Crystal record: Sc2TeSe (R-3m)

Sc2TeSe was modelled from Bi2TeSe (R-3m; itself made from BiTe by substitution) by replacing Bi by Sc.

PBEsol: plane-wave DFT (VASP), gave the structure

Computing times, on virtual CPUs of a shared server
Method | k-points | One run
PBEsol (VASP) | 9×9×9 | 43 s on 1 CPU
r2SCAN (VASP) | 9×9×9 | 3.6 min on 1 CPU
One run is the wall time to compute the 4-atom cell from scratch, at fixed geometry with those k-points, plus any analysis of its bands, orbitals and charges, which differs between methods.

The cell's proportions changed by 24% as it relaxed. The density of states is a broadened average over interpolated bands, and can be 20% or more from the value at the Fermi level itself. In a related crystal, the mean Fermi velocity still moved on a denser k-mesh. The Fermi velocity is from interpolated bands, which at times puts it 10 to 20% too low.

Property | PBEsol
Formation energy (eV/atom) | −1.435
Volume per atom (Å³) | 22.03
Density of states at E_F (states/eV per atom) | 0.56
Mean Fermi velocity (10⁵ m/s) | 3.5

It has no band gap in PBEsol, and the states at the Fermi level are mainly Sc d. The machine-learned potential SevenNet-0 has no result, as it relaxes the crystal to another structure.

The crystal is trigonal (R-3m). Its primitive cell in fractional coordinates:
a, b, c = 3.947, 3.947, 6.917 Å; α, β, γ = 106.58°, 106.58°, 60°
Se 0.5 0.5 0.5
Te 0 0 0
Sc 0.2368 0.2368 0.7105
Sc 0.7632 0.7632 0.2895